Relaxed structures: RuPt4

In RuPt4, every Ru atom was replaced by Mn, Os or Ir. Each began in the structure of RuPt4, and the atoms and the lattice relaxed within its symmetry.

RuPt4 (I4/m), relaxed in LDA (GPAW):
{"group": "I4/m", "cell": {"a": 6.104, "c": 3.851}, "sites": [["Pt", "8h", 0.1023, 0.7027, 0.5], ["Ru", "2a", 0, 0, 0]]}

RuPt4 (I4/m), relaxed in mBEEF (VASP):
{"group": "I4/m", "cell": {"a": 6.097, "c": 3.85}, "sites": [["Pt", "8h", 0.1021, 0.7025, 0.5], ["Ru", "2a", 0, 0, 0]]}

RuPt4 (I4/m), relaxed in HSE06 (our DFT code):
{"group": "I4/m", "cell": {"a": 6.153, "c": 3.888}, "sites": [["Pt", "8h", 0.1019, 0.7031, 0.5], ["Ru", "2a", 0, 0, 0]]}

MnPt4 (I4/m), spin-polarized, not the ground state, relaxed in PBEsol (our DFT code):
{"group": "I4/m", "cell": {"a": 6.132, "c": 3.911}, "sites": [["Mn", "2a", 0, 0, 0], ["Pt", "8h", 0.1025, 0.7007, 0.5]]}

MnPt4 (I4/m), spin-polarized, not the ground state, relaxed in mBEEF (VASP):
{"group": "I4/m", "cell": {"a": 6.115, "c": 3.897}, "sites": [["Mn", "2a", 0, 0, 0], ["Pt", "8h", 0.1023, 0.6992, 0.5]]}

MnPt4 (I4/m), spin-polarized, not the ground state, relaxed in HSE06 (our DFT code):
{"group": "I4/m", "cell": {"a": 6.209, "c": 3.953}, "sites": [["Mn", "2a", 0, 0, 0], ["Pt", "8h", 0.1043, 0.6984, 0.5]]}

OsPt4 (I4/m), relaxed in PBEsol (our DFT code):
{"group": "I4/m", "cell": {"a": 6.159, "c": 3.888}, "sites": [["Os", "2a", 0, 0, 0], ["Pt", "8h", 0.1036, 0.7034, 0.5]]}

OsPt4 (I4/m), relaxed in mBEEF (VASP):
{"group": "I4/m", "cell": {"a": 6.098, "c": 3.851}, "sites": [["Os", "2a", 0, 0, 0], ["Pt", "8h", 0.1035, 0.7036, 0.5]]}

OsPt4 (I4/m), relaxed in HSE06 (our DFT code):
{"group": "I4/m", "cell": {"a": 6.162, "c": 3.891}, "sites": [["Os", "2a", 0, 0, 0], ["Pt", "8h", 0.1033, 0.7039, 0.5]]}

IrPt4 (I4/m), relaxed in LDA (GPAW):
{"group": "I4/m", "cell": {"a": 6.125, "c": 3.869}, "sites": [["Ir", "2a", 0, 0, 0], ["Pt", "8h", 0.1009, 0.7022, 0.5]]}

IrPt4 (I4/m), relaxed in mBEEF (VASP):
{"group": "I4/m", "cell": {"a": 6.106, "c": 3.86}, "sites": [["Ir", "2a", 0, 0, 0], ["Pt", "8h", 0.1007, 0.7025, 0.5]]}

IrPt4 (I4/m), relaxed in HSE06 (our DFT code):
{"group": "I4/m", "cell": {"a": 6.168, "c": 3.913}, "sites": [["Ir", "2a", 0, 0, 0], ["Pt", "8h", 0.1, 0.703, 0.5]]}
